Relaxed structures: TiMoP2

Films of TiMoP2 with (010) faces were cut to different thicknesses. Each has the bulk's composition, and bare surfaces. Indices refer to the conventional cell of the ordered crystal (Imm2). On the tetragonal axes of the simpler crystal in which Ti and Mo aren't told apart, (010) is of the type {100}. The in-plane lattice was held at the bulk's, and all atoms relaxed.

The (010) surface of TiMoP2 (Imm2), 5.0 Å film, relaxed in PBE (VASP):
12
Lattice="11.1473 0 0 0 3.2075 0 0 0 16.3111" pbc="T T F"
Ti 2.623 0 6.548
P 9.422 0 6.489
Mo 0.036 1.604 6.646
P 6.515 1.604 6.586
P 0.935 0 8.156
Mo 5.554 0 8.156
P 3.607 1.604 8.156
Ti 8.399 1.604 8.156
Mo 0.036 1.604 9.665
P 6.515 1.604 9.725
Ti 2.623 0 9.763
P 9.422 0 9.822

The (010) surface of TiMoP2 (Imm2), 6.6 Å film, relaxed in PBE (VASP):
16
Lattice="11.1473 0 0 0 3.2075 0 0 0 17.9667" pbc="T T F"
P 9.297 0 6.294
Mo 11.029 1.604 6.527
P 5.706 1.604 6.734
Ti 3.596 0 6.811
P 1.29 0 7.792
Ti 8.022 1.604 7.829
P 3.73 1.604 8.638
Mo 5.602 0 8.691
P 9.304 0 9.329
Mo 0.029 1.604 9.275
Ti 2.449 0 10.137
P 6.864 1.604 10.175
P 0.133 0 11.233
Ti 9.17 1.604 11.156
Mo 5.456 0 11.439
P 3.723 1.604 11.673

The (010) surface of TiMoP2 (Imm2), 8.3 Å film, relaxed in PBE (VASP):
20
Lattice="11.1473 0 0 0 3.2075 0 0 0 19.6223" pbc="T T F"
P 9.488 0 6.455
P 6.459 1.604 6.536
Ti 2.571 0 6.565
Mo 0.099 1.604 6.646
Ti 8.374 1.604 8.046
P 3.676 1.604 8.082
P 0.924 0 8.245
Mo 5.569 0 8.167
Ti 2.834 0 9.811
P 9.197 0 9.811
P 6.542 1.604 9.811
Mo 11.069 1.604 9.811
P 0.924 0 11.377
Mo 5.569 0 11.455
P 3.676 1.604 11.541
Ti 8.374 1.604 11.576
Mo 0.099 1.604 12.976
Ti 2.571 0 13.057
P 6.459 1.604 13.086
P 9.488 0 13.168

The (010) surface of TiMoP2 (Imm2), 9.9 Å film, relaxed in PBE (VASP):
24
Lattice="11.1473 0 0 0 3.2075 0 0 0 21.2778" pbc="T T F"
P 9.534 0 6.424
P 6.431 1.604 6.498
Ti 2.58 0 6.596
Mo 0.136 1.604 6.687
Ti 8.373 1.604 7.982
Mo 5.523 0 8.118
P 3.637 1.604 8.137
P 0.939 0 8.295
P 9.249 0 9.719
P 6.508 1.604 9.737
Ti 2.813 0 9.888
Mo 11.114 1.604 9.88
Mo 5.541 0 11.397
Ti 8.387 1.604 11.389
P 0.934 0 11.541
P 3.675 1.604 11.559
P 6.513 1.604 12.983
P 9.211 0 13.141
Mo 11.097 1.604 13.16
Ti 2.8 0 13.296
Mo 5.71 0 14.591
Ti 8.154 1.604 14.682
P 0.857 0 14.78
P 3.96 1.604 14.853
